Co3IrNi (Cm)

This crystal was derived from Ir4Ni (I4/m) by replacing 75% of the Ir by Co in an ordered pattern.

We optimised the atoms and lattice with plane-wave r2SCAN, keeping the symmetry. For comparison we relaxed it with the hybrid HSE06 and PBEsol.

Computing times, on virtual CPUs of a shared AMD EPYC server
Method | k-points | One run
r2SCAN | 11×11×11 | 5.1 min on 4 CPUs
PBEsol | 11×11×11 | 3.4 min on 1 CPU
r2SCAN+rVV10 | 11×11×11 | 2 min on 2 CPUs
HSE06 | 9×9×9 | 2.3 min on 12 CPUs
PBEsol+DMFT (w2dynamics) | 10×10×10 | not given
One run is the wall time to compute the 5-atom cell from scratch, at fixed geometry with those k-points, plus any analysis of its bands, orbitals and charges, which differs between methods. DMFT's k-points and times are for primitive cells, which can have fewer atoms, and one run covers its bands and all the iterations of its loop.

r2SCAN tends to overstate a metal's moments. HSE06 tends to make a metal's bands too wide and its moments too large, so a GGA is often nearer to measurement. Bulk Co3IrNi was computed with parallel spins. At its relaxed geometry under PBEsol, the lower of two antiparallel starts ends within 15 meV per magnetic atom, so the true order is left open. That test may not hold for r2SCAN, which finds much larger moments.

The crystal is monoclinic (Cm). Its primitive cell in fractional coordinates:
a, b, c = 4.409, 4.409, 4.362 Å; α, β, γ = 99.12°, 100.82°, 131.09°
Ni 0.9957 0.9982 0.9939
Co 0.2067 0.3925 0.5993
Co 0.8037 0.6038 0.4075
Co 0.5923 0.2061 0.7984
Ir 0.4015 0.7994 0.2009

Formation energy (eV/atom): r2SCAN gives −0.002, HSE06 gives −0.144, PBEsol gives 0.035
Spin moment per atom (μB): r2SCAN gives 1.46, HSE06 gives 1.62, PBEsol gives 1.07
Volume per atom (Å³): r2SCAN gives 11.61, HSE06 gives 12.41, PBEsol gives 11.18
Bulk modulus (GPa): PBEsol gives 234

It has no band gap in r2SCAN, and the states at the Fermi level are mainly Co d. It has none in HSE06 either. The machine-learned potential PET-OMat-S disagrees on the bulk modulus, giving 140 GPa. Dynamical mean-field theory (PBEsol+DMFT in w2dynamics; U = 7.3 eV and J = 0.88 eV on Co d; U = 8.5 eV and J = 0.93 eV on Ni d) describes the paramagnet at 600 K. Such results depend on U and J. The paramagnet is a Fermi liquid. It has a mass enhancement of 2.0 and unscreened d moments of up to 0.8 μB.

At 0 K, r2SCAN finds no imaginary vibration at the zone centre. Its r2SCAN energy of mixing from Ir4Ni and Co4Ni in the I4/m structure is +5 meV/atom.